Relaxed structures: GaAlAs2

In GaAlAs2, every Al atom was replaced by B or In. Each began in the structure of GaAlAs2, and the atoms and the lattice relaxed within its symmetry.

GaAlAs2 (R-3m), relaxed in r2SCAN (VASP):
{"group": "R-3m", "cell": {"a": 3.758, "c": 18.326}, "sites": [["Al", "3a", 0, 0, 0], ["As", "6c", 0, 0, 0.2526], ["Ga", "3b", 0, 0, 0.5]]}

GaBAs2 (R-3m), unstable to distortion according to a learned potential, relaxed in r2SCAN (VASP):
{"group": "R-3m", "cell": {"a": 3.366, "c": 19.034}, "sites": [["As", "6c", 0, 0, 0.2682], ["B", "3a", 0, 0, 0], ["Ga", "3b", 0, 0, 0.5]]}

GaBAs2 (R-3m), unstable to distortion according to a learned potential, relaxed in PBEsol (VASP):
{"group": "R-3m", "cell": {"a": 3.297, "c": 19.693}, "sites": [["As", "6c", 0, 0, 0.2708], ["B", "3a", 0, 0, 0], ["Ga", "3b", 0, 0, 0.5]]}
